Relaxed structures: LaYO3

Biaxial strain was applied to LaYO3 in the (11-20) plane. Positive strain is tensile. The atoms and the rest of the lattice relaxed, so that the only stress is the imposed one.

LaYO3 (R-3), -1.5% biaxial strain in the (11-20) plane, relaxed in HSE06:
{"group": "P-1", "cell": {"a": 5.917, "b": 5.921, "c": 6.127, "alpha": 61.42, "beta": 61.72, "gamma": 61.41}, "sites": [["La", "2i", 0.1361, 0.1331, 0.6003], ["O", "2i", 0.0431, 0.4702, 0.7583], ["O", "2i", 0.2729, 0.9515, 0.2401], ["O", "2i", 0.4679, 0.7285, 0.7568], ["Y", "2i", 0.3546, 0.3529, 0.937]]}

LaYO3 (R-3), -1.5% biaxial strain in the (11-20) plane, relaxed in PBEsol:
{"group": "P-1", "cell": {"a": 5.904, "b": 5.906, "c": 6.065, "alpha": 61.17, "beta": 61.49, "gamma": 61.43}, "sites": [["La", "2i", 0.1355, 0.1322, 0.6024], ["O", "2i", 0.042, 0.4734, 0.7567], ["O", "2i", 0.2737, 0.9519, 0.2419], ["O", "2i", 0.4708, 0.728, 0.7551], ["Y", "2i", 0.3556, 0.3538, 0.9338]]}

LaYO3 (R-3), -1.5% biaxial strain in the (11-20) plane, relaxed in r2SCAN:
{"group": "P-1", "cell": {"a": 5.939, "b": 5.942, "c": 6.125, "alpha": 61.29, "beta": 61.61, "gamma": 61.43}, "sites": [["La", "2i", 0.1355, 0.1323, 0.6023], ["O", "2i", 0.0428, 0.4716, 0.7579], ["O", "2i", 0.2739, 0.9513, 0.2406], ["O", "2i", 0.4693, 0.7276, 0.7562], ["Y", "2i", 0.355, 0.3533, 0.9356]]}

LaYO3 (R-3), -0.75% biaxial strain in the (11-20) plane, relaxed in HSE06:
{"group": "P-1", "cell": {"a": 5.941, "b": 5.943, "c": 6.174, "alpha": 61.38, "beta": 61.53, "gamma": 60.7}, "sites": [["La", "2i", 0.1351, 0.1336, 0.5989], ["O", "2i", 0.0448, 0.4682, 0.7587], ["O", "2i", 0.2724, 0.9525, 0.2405], ["O", "2i", 0.467, 0.7284, 0.758], ["Y", "2i", 0.354, 0.3531, 0.9384]]}

LaYO3 (R-3), -0.75% biaxial strain in the (11-20) plane, relaxed in PBEsol:
{"group": "P-1", "cell": {"a": 5.927, "b": 5.929, "c": 6.111, "alpha": 61.14, "beta": 61.29, "gamma": 60.71}, "sites": [["La", "2i", 0.1346, 0.1329, 0.6008], ["O", "2i", 0.0439, 0.4713, 0.7571], ["O", "2i", 0.2731, 0.9531, 0.2422], ["O", "2i", 0.47, 0.7278, 0.7564], ["Y", "2i", 0.355, 0.3541, 0.9352]]}

LaYO3 (R-3), -0.75% biaxial strain in the (11-20) plane, relaxed in r2SCAN:
{"group": "P-1", "cell": {"a": 5.963, "b": 5.965, "c": 6.172, "alpha": 61.26, "beta": 61.41, "gamma": 60.71}, "sites": [["La", "2i", 0.1346, 0.133, 0.6007], ["O", "2i", 0.0447, 0.4696, 0.7583], ["O", "2i", 0.2733, 0.9524, 0.241], ["O", "2i", 0.4684, 0.7275, 0.7575], ["Y", "2i", 0.3545, 0.3536, 0.9369]]}

LaYO3 (R-3), +0.75% biaxial strain in the (11-20) plane, relaxed in HSE06:
{"group": "P-1", "cell": {"a": 5.926, "b": 5.989, "c": 6.241, "alpha": 90.45, "beta": 118.22, "gamma": 119.63}, "sites": [["La", "2i", 0.2705, 0.1359, 0.4035], ["O", "2i", 0.1923, 0.7282, 0.2404], ["O", "2i", 0.2256, 0.9536, 0.7603], ["O", "2i", 0.4876, 0.5332, 0.7588], ["Y", "2i", 0.294, 0.6477, 0.9412]]}

LaYO3 (R-3), +0.75% biaxial strain in the (11-20) plane, relaxed in PBEsol:
{"group": "P-1", "cell": {"a": 5.909, "b": 5.974, "c": 6.177, "alpha": 90.46, "beta": 118.45, "gamma": 119.63}, "sites": [["La", "2i", 0.2697, 0.1354, 0.4022], ["O", "2i", 0.1944, 0.7275, 0.242], ["O", "2i", 0.2271, 0.9543, 0.7585], ["O", "2i", 0.4855, 0.5301, 0.7573], ["Y", "2i", 0.2919, 0.6467, 0.938]]}

LaYO3 (R-3), +0.75% biaxial strain in the (11-20) plane, relaxed in r2SCAN:
{"group": "P-1", "cell": {"a": 5.946, "b": 6.01, "c": 6.239, "alpha": 90.46, "beta": 118.33, "gamma": 119.63}, "sites": [["La", "2i", 0.2695, 0.1354, 0.4019], ["O", "2i", 0.1926, 0.7272, 0.2408], ["O", "2i", 0.2265, 0.9535, 0.7598], ["O", "2i", 0.4862, 0.5317, 0.7584], ["Y", "2i", 0.293, 0.6472, 0.9397]]}

LaYO3 (R-3), +1.5% biaxial strain in the (11-20) plane, relaxed in HSE06:
{"group": "P-1", "cell": {"a": 5.884, "b": 6.011, "c": 6.263, "alpha": 90.9, "beta": 117.78, "gamma": 119.26}, "sites": [["La", "2i", 0.2727, 0.1377, 0.4045], ["O", "2i", 0.1902, 0.7282, 0.2399], ["O", "2i", 0.2258, 0.9536, 0.7613], ["O", "2i", 0.4881, 0.5326, 0.7585], ["Y", "2i", 0.2948, 0.6488, 0.9426]]}

LaYO3 (R-3), +1.5% biaxial strain in the (11-20) plane, relaxed in PBEsol:
{"group": "P-1", "cell": {"a": 5.866, "b": 5.996, "c": 6.197, "alpha": 90.91, "beta": 118.02, "gamma": 119.25}, "sites": [["La", "2i", 0.2722, 0.1373, 0.4036], ["O", "2i", 0.1921, 0.7274, 0.2414], ["O", "2i", 0.2274, 0.9543, 0.7594], ["O", "2i", 0.486, 0.5295, 0.757], ["Y", "2i", 0.2927, 0.6479, 0.9394]]}

LaYO3 (R-3), +1.5% biaxial strain in the (11-20) plane, relaxed in r2SCAN:
{"group": "P-1", "cell": {"a": 5.903, "b": 6.032, "c": 6.259, "alpha": 90.91, "beta": 117.89, "gamma": 119.26}, "sites": [["La", "2i", 0.2719, 0.1372, 0.4032], ["O", "2i", 0.1903, 0.7271, 0.2403], ["O", "2i", 0.2268, 0.9535, 0.7608], ["O", "2i", 0.4868, 0.5312, 0.7581], ["Y", "2i", 0.2938, 0.6483, 0.9411]]}

LaYO3 (R-3), +1.5% biaxial strain in the (11-20) plane, other dimensions held, relaxed in HSE06:
{"group": "P-1", "cell": {"a": 5.966, "b": 6.033, "c": 6.293, "alpha": 61.59, "beta": 61.7, "gamma": 60.37}, "sites": [["La", "2i", 0.1351, 0.1364, 0.5952], ["O", "2i", 0.0455, 0.4655, 0.7596], ["O", "2i", 0.2711, 0.9538, 0.2392], ["O", "2i", 0.463, 0.7291, 0.7604], ["Y", "2i", 0.3532, 0.3519, 0.9425]]}

LaYO3 (R-3), +1.5% biaxial strain in the (11-20) plane, other dimensions held, relaxed in PBEsol:
{"group": "P-1", "cell": {"a": 5.951, "b": 6.018, "c": 6.228, "alpha": 61.34, "beta": 61.46, "gamma": 60.37}, "sites": [["La", "2i", 0.1349, 0.1361, 0.5959], ["O", "2i", 0.0447, 0.4686, 0.758], ["O", "2i", 0.2719, 0.9545, 0.2409], ["O", "2i", 0.4658, 0.7284, 0.7589], ["Y", "2i", 0.3543, 0.3529, 0.9392]]}

LaYO3 (R-3), +1.5% biaxial strain in the (11-20) plane, other dimensions held, relaxed in r2SCAN:
{"group": "P-1", "cell": {"a": 5.987, "b": 6.055, "c": 6.29, "alpha": 61.46, "beta": 61.58, "gamma": 60.37}, "sites": [["La", "2i", 0.1347, 0.1359, 0.5964], ["O", "2i", 0.0455, 0.4669, 0.7592], ["O", "2i", 0.2721, 0.9537, 0.2397], ["O", "2i", 0.4645, 0.728, 0.7599], ["Y", "2i", 0.3537, 0.3524, 0.9409]]}
